Relaxed structures: CsNiCl3

The amount of Cu in CsNiCl3 was varied, by putting it in place of one Ni atom in cells of 30 and 20 atoms. In each cell the atoms and the lattice relaxed.

CsNiCl3 (P63/mmc), spin-polarized, relaxed in r2SCAN (VASP):
{"group": "P6_3/mmc", "cell": {"a": 7.222, "c": 5.931}, "sites": [["Cl", "6h", 0.1517, 0.3035, 0.25], ["Cs", "2d", "1/3", "2/3", 0.75], ["Ni", "2a", 0, 0, 0]]}

Cu substituting for Ni in CsNiCl3 (P63/mmc), 16.7% Cu, spin-polarized, relaxed in r2SCAN (VASP):
{"group": "P-1", "cell": {"a": 9.317, "b": 9.328, "c": 9.436, "alpha": 83.38, "beta": 84.36, "gamma": 84.06}, "sites": [["Cl", "2i", 0.0677, 0.7659, 0.9179], ["Cl", "2i", 0.0832, 0.9291, 0.2346], ["Cl", "2i", 0.1014, 0.25, 0.4008], ["Cl", "2i", 0.2357, 0.084, 0.934], ["Cl", "2i", 0.2471, 0.4014, 0.0985], ["Cl", "2i", 0.2739, 0.5669, 0.4136], ["Cl", "2i", 0.4013, 0.0944, 0.2522], ["Cl", "2i", 0.4237, 0.269, 0.5626], ["Cl", "2i", 0.4265, 0.5924, 0.7569], ["Cs", "2i", 0.0882, 0.4195, 0.752], ["Cs", "2i", 0.2468, 0.9159, 0.5873], ["Cs", "2i", 0.419, 0.7495, 0.0813], ["Cu", "1h", 0.5, 0.5, 0.5], ["Ni", "1a", 0, 0, 0], ["Ni", "2i", 0.1664, 0.1655, 0.1679], ["Ni", "2i", 0.3408, 0.3325, 0.326]]}

Cu substituting for Ni in CsNiCl3 (P63/mmc), 16.7% Cu, spin-polarized, relaxed in PBEsol (VASP):
{"group": "P-1", "cell": {"a": 9.164, "b": 9.178, "c": 9.292, "alpha": 83.29, "beta": 84.24, "gamma": 84.02}, "sites": [["Cl", "2i", 0.0679, 0.7657, 0.9181], ["Cl", "2i", 0.0828, 0.9288, 0.2344], ["Cl", "2i", 0.1004, 0.2493, 0.4007], ["Cl", "2i", 0.2359, 0.0841, 0.9341], ["Cl", "2i", 0.2475, 0.4012, 0.099], ["Cl", "2i", 0.2719, 0.5665, 0.4125], ["Cl", "2i", 0.4012, 0.0946, 0.2521], ["Cl", "2i", 0.4226, 0.2666, 0.5627], ["Cl", "2i", 0.4259, 0.5928, 0.7578], ["Cs", "2i", 0.089, 0.42, 0.7525], ["Cs", "2i", 0.247, 0.9157, 0.5875], ["Cs", "2i", 0.419, 0.7488, 0.0808], ["Cu", "1h", 0.5, 0.5, 0.5], ["Ni", "1a", 0, 0, 0], ["Ni", "2i", 0.1663, 0.1654, 0.1678], ["Ni", "2i", 0.34, 0.3325, 0.328]]}

Cu substituting for Ni in CsNiCl3 (P63/mmc), 25% Cu, spin-polarized, relaxed in r2SCAN (VASP):
{"group": "C2/m", "cell": {"a": 12.617, "b": 7.17, "c": 11.927, "beta": 91.38}, "sites": [["Cl", "4i", 0.1445, 0, 0.3723], ["Cl", "4i", 0.172, 0, 0.8628], ["Cl", "8j", 0.0634, 0.2242, 0.1242], ["Cl", "8j", 0.0796, 0.2302, 0.623], ["Cs", "4i", 0.1648, 0.5, 0.3789], ["Cs", "4i", 0.1769, 0.5, 0.8733], ["Cu", "2a", 0, 0, 0], ["Ni", "2c", 0, 0, 0.5], ["Ni", "4i", 0.0137, 0, 0.7496]]}
